CuSnZn2O4 (Pmm2)

CuSnZn2O4 was built from MgSnZn2O4 (Pmm2; itself made from SnO by substitution) by replacing Mg by Cu.

Method
r2SCAN: meta-GGA DFT (VASP), gave the structure
PBEsol: plane-wave DFT (VASP), relaxed for itself

Computing times, on virtual CPUs of a shared Intel Xeon server
Method | k-points | One run
r2SCAN (VASP) | 12×6×9 | not given
r2SCAN (GPAW) | 12×6×9 | 11 min on 8 CPUs
PBEsol (VASP) | 12×6×9 | not given
r2SCAN+rVV10 (VASP) | 12×6×9 | not given
MS1 (VASP) | 12×6×9 | not given
HSE06 (VASP) | 7×3×5 | not given
One run is the wall time to compute the 8-atom cell from scratch, at fixed geometry with those k-points, plus any analysis of its bands, orbitals and charges, which differs between methods.

r2SCAN tends to overstate a metal's moments. r2SCAN often misses the gap of magnetic compounds like this one. Bulk CuSnZn2O4 was computed with parallel spins. At its relaxed geometry under PBEsol, one antiparallel start ends about 40 meV per magnetic atom higher, and no other order was tried. That test may not hold for r2SCAN, which finds much larger moments.

Structure
The crystal is orthorhombic (Pmm2). Its primitive cell in JSON:
{"lattice_angstrom": [[3.3787, 0.0, 0.0], [0.0, 6.8941, 0.0], [0.0, 0.0, 4.783]], "species": ["O", "O", "O", "O", "Cu", "Zn", "Zn", "Sn"], "fractional": [[0.5, 0.0, 0.5905], [0.0, 0.7978, 0.073], [0.5, 0.5, 0.9639], [0.0, 0.2022, 0.073], [0.0, 0.0, 0.3448], [0.5, 0.7855, 0.853], [0.5, 0.2145, 0.853], [0.0, 0.5, 0.2489]]}

Properties
Property | r2SCAN | PBEsol
Formation energy (eV/atom) | −1.180 | −1.061
Spin moment per atom (μB) | 0.12 | 0.12
Volume per atom (Å³) | 13.93 | 13.71

It has no band gap in r2SCAN, and the states at the Fermi level are mainly Cu d and O p. MS1 typically makes a semiconductor's gap 0.6 eV too narrow. MS1 in the program VASP disagrees on the band gap, giving 0.34 eV.

Stability
At 0 K, the machine-learned potential MACE-MPA-0 finds no imaginary vibration in a supercell of 64 atoms.